Relaxed structures: SnSi2Ge3

Films of SnSi2Ge3 with (11-20) faces were cut to different thicknesses. Hydrogen caps every broken bond. Indices refer to the conventional cell of the ordered crystal (P3m1). The in-plane lattice was held at the bulk's, and all atoms relaxed.

SnSi2Ge3 (P3m1), relaxed in PBEsol (GPAW):
{"group": "P3m1", "cell": {"a": 4.065, "c": 9.962}, "sites": [["Ge", "1a", 0, 0, 0.4936], ["Ge", "1b", "1/3", "2/3", 0.0955], ["Ge", "1c", "2/3", "1/3", 0.1765], ["Si", "1a", 0, 0, 0.7353], ["Si", "1c", "2/3", "1/3", 0.4182], ["Sn", "1b", "1/3", "2/3", 0.8308]]}

The (11-20) surface of SnSi2Ge3 (P3m1), 4.1 Å film, hydrogen-capped, relaxed in PBEsol (GPAW):
24
Lattice="9.9615 0 0 0 7.0401 0 0 0 17.8358" pbc="T T F"
H 2.225 0.259 6.463
H 8.488 1.81 6.648
H 5.588 2.909 6.671
H 2.158 4.336 6.684
H 8.718 5.136 6.707
H 5.303 6.519 6.755
Sn 1.701 1.149 7.845
Ge 9.049 1.124 7.936
Si 2.625 3.541 7.877
Ge 5.014 3.573 7.965
Si 5.812 5.838 8.001
Ge 8.202 5.876 7.984
Si 5.812 2.318 9.835
Ge 5.014 0.053 9.871
Ge 8.202 2.356 9.852
Ge 9.049 4.644 9.9
Si 2.625 0.021 9.958
Sn 1.701 4.669 9.99
H 8.718 1.616 11.129
H 5.303 2.999 11.081
H 2.158 0.815 11.152
H 8.488 5.33 11.188
H 5.588 6.429 11.165
H 2.225 3.779 11.372

The (11-20) surface of SnSi2Ge3 (P3m1), 6.1 Å film, hydrogen-capped, relaxed in PBEsol (GPAW):
30
Lattice="9.9615 0 0 0 7.0401 0 0 0 19.8651" pbc="T T F"
H 2.162 0.231 6.434
H 2.238 4.336 6.62
H 8.439 1.847 6.695
H 5.663 2.885 6.736
H 8.707 5.168 6.693
H 5.274 6.491 6.772
Sn 1.682 1.159 7.81
Si 2.651 3.529 7.826
Ge 9.026 1.146 7.967
Ge 5.04 3.551 8.009
Si 5.802 5.838 8.027
Ge 8.194 5.884 7.987
Si 2.6 0.036 9.933
Ge 5.008 0.027 9.933
Si 5.802 2.328 9.933
Ge 8.212 2.352 9.933
Sn 1.718 4.666 9.933
Ge 9.046 4.675 9.933
Si 5.802 5.838 11.839
Ge 9.026 1.146 11.898
Ge 5.04 3.551 11.856
Ge 8.194 5.884 11.878
Si 2.651 3.529 12.04
Sn 1.682 1.159 12.055
H 5.663 2.885 13.129
H 5.274 6.491 13.093
H 8.439 1.847 13.17
H 2.238 4.336 13.245
H 8.707 5.168 13.172
H 2.162 0.231 13.431

The (11-20) surface of SnSi2Ge3 (P3m1), 8.1 Å film, hydrogen-capped, relaxed in PBEsol (GPAW):
36
Lattice="9.9615 0 0 0 7.0401 0 0 0 21.8943" pbc="T T F"
H 2.122 0.236 6.385
H 2.279 4.333 6.579
H 8.425 1.851 6.709
H 8.711 5.168 6.707
H 5.694 2.88 6.772
H 5.249 6.492 6.808
Sn 1.681 1.161 7.776
Si 2.66 3.525 7.795
Ge 9.023 1.152 7.977
Ge 5.045 3.544 8.034
Ge 8.19 5.89 7.995
Si 5.803 5.835 8.051
Si 2.612 0.026 9.888
Sn 1.705 4.673 9.889
Ge 9.033 4.684 9.948
Ge 5.02 0.015 9.968
Si 5.796 2.333 9.973
Ge 8.211 2.351 9.955
Ge 9.033 1.164 11.946
Ge 5.02 3.535 11.926
Si 5.796 5.853 11.921
Ge 8.211 5.871 11.939
Sn 1.705 1.153 12.005
Si 2.612 3.546 12.006
Si 5.803 2.315 13.844
Ge 5.045 0.024 13.861
Ge 8.19 2.37 13.899
Ge 9.023 4.672 13.917
Si 2.66 0.005 14.099
Sn 1.681 4.681 14.118
H 5.249 2.972 15.086
H 5.694 6.4 15.122
H 8.711 1.648 15.187
H 8.425 5.372 15.185
H 2.279 0.813 15.315
H 2.122 3.756 15.51
